Relaxed structures: Cr3Mn3Te8

In Cr3Mn3Te8, one Mn atom in 6 (6-fold site) was replaced by Mg or Fe. All runs used one cell of 28 atoms, in which the atoms and the lattice relaxed.

Cr3Mn3Te8 (R-3m), spin-polarized, relaxed in r2SCAN+rVV10:
{"group": "R-3m", "cell": {"a": 8.135, "c": 19.918}, "sites": [["Cr", "9d", 0, 0.5, 0.5], ["Mn", "3a", 0, 0, 0], ["Mn", "6c", 0, 0, 0.3755], ["Te", "6c", 0, 0, 0.24], ["Te", "18h", 0.0241, 0.512, 0.7547]]}

Mg substituting for Mn (6-fold site) in Cr3Mn3Te8 (R-3m), 1 in 6, spin-polarized, relaxed in r2SCAN:
{"group": "R-3m", "cell": {"a": 8.188, "c": 40.094}, "sites": [["Cr", "18h", 0.0008, 0.5004, 0.2498], ["Mg", "3a", 0, 0, 0], ["Mn", "3b", 0, 0, 0.5], ["Mn", "6c", 0, 0, 0.1875], ["Mn", "6c", 0, 0, 0.3115], ["Te", "6c", 0, 0, 0.1199], ["Te", "6c", 0, 0, 0.38], ["Te", "18h", 0.0184, 0.5092, 0.6211], ["Te", "18h", 0.0265, 0.5133, 0.1233]]}

Mg substituting for Mn (6-fold site) in Cr3Mn3Te8 (R-3m), 1 in 6, spin-polarized, relaxed in PBEsol:
{"group": "R-3m", "cell": {"a": 8.029, "c": 39.233}, "sites": [["Cr", "18h", 0.0011, 0.5006, 0.2495], ["Mg", "3a", 0, 0, 0], ["Mn", "3b", 0, 0, 0.5], ["Mn", "6c", 0, 0, 0.1876], ["Mn", "6c", 0, 0, 0.3122], ["Te", "6c", 0, 0, 0.1203], ["Te", "6c", 0, 0, 0.3802], ["Te", "18h", 0.0147, 0.5074, 0.6205], ["Te", "18h", 0.0266, 0.5133, 0.1238]]}

Mg substituting for Mn (6-fold site) in Cr3Mn3Te8 (R-3m), 1 in 6, spin-polarized, relaxed in r2SCAN+rVV10:
{"group": "R-3m", "cell": {"a": 8.145, "c": 39.862}, "sites": [["Cr", "18h", 0.0008, 0.5004, 0.2498], ["Mg", "3a", 0, 0, 0], ["Mn", "3b", 0, 0, 0.5], ["Mn", "6c", 0, 0, 0.1875], ["Mn", "6c", 0, 0, 0.3117], ["Te", "6c", 0, 0, 0.1201], ["Te", "6c", 0, 0, 0.3799], ["Te", "18h", 0.0178, 0.5089, 0.6211], ["Te", "18h", 0.0259, 0.513, 0.1233]]}

Fe substituting for Mn (6-fold site) in Cr3Mn3Te8 (R-3m), 1 in 6, spin-polarized, relaxed in r2SCAN:
{"group": "R-3m", "cell": {"a": 8.175, "c": 39.826}, "sites": [["Cr", "18h", 0.0009, 0.5004, 0.7496], ["Fe", "3a", 0, 0, 0], ["Mn", "3b", 0, 0, 0.5], ["Mn", "6c", 0, 0, 0.1881], ["Mn", "6c", 0, 0, 0.3116], ["Te", "6c", 0, 0, 0.1199], ["Te", "6c", 0, 0, 0.3797], ["Te", "18h", 0.0243, 0.5121, 0.1223], ["Te", "18h", 0.0287, 0.5143, 0.6236]]}

Fe substituting for Mn (6-fold site) in Cr3Mn3Te8 (R-3m), 1 in 6, spin-polarized, relaxed in PBEsol:
{"group": "R-3m", "cell": {"a": 7.944, "c": 38.736}, "sites": [["Cr", "18h", 0.0018, 0.5009, 0.7486], ["Fe", "3a", 0, 0, 0], ["Mn", "3b", 0, 0, 0.5], ["Mn", "6c", 0, 0, 0.1872], ["Mn", "6c", 0, 0, 0.3112], ["Te", "6c", 0, 0, 0.1193], ["Te", "6c", 0, 0, 0.3787], ["Te", "18h", 0.0241, 0.512, 0.1225], ["Te", "18h", 0.0353, 0.5177, 0.626]]}

Fe substituting for Mn (6-fold site) in Cr3Mn3Te8 (R-3m), 1 in 6, spin-polarized, relaxed in r2SCAN+rVV10:
{"group": "R-3m", "cell": {"a": 8.126, "c": 39.646}, "sites": [["Cr", "18h", 0.0008, 0.5004, 0.7496], ["Fe", "3a", 0, 0, 0], ["Mn", "3b", 0, 0, 0.5], ["Mn", "6c", 0, 0, 0.1878], ["Mn", "6c", 0, 0, 0.3117], ["Te", "6c", 0, 0, 0.1198], ["Te", "6c", 0, 0, 0.3796], ["Te", "18h", 0.0235, 0.5118, 0.1224], ["Te", "18h", 0.0281, 0.514, 0.6237]]}
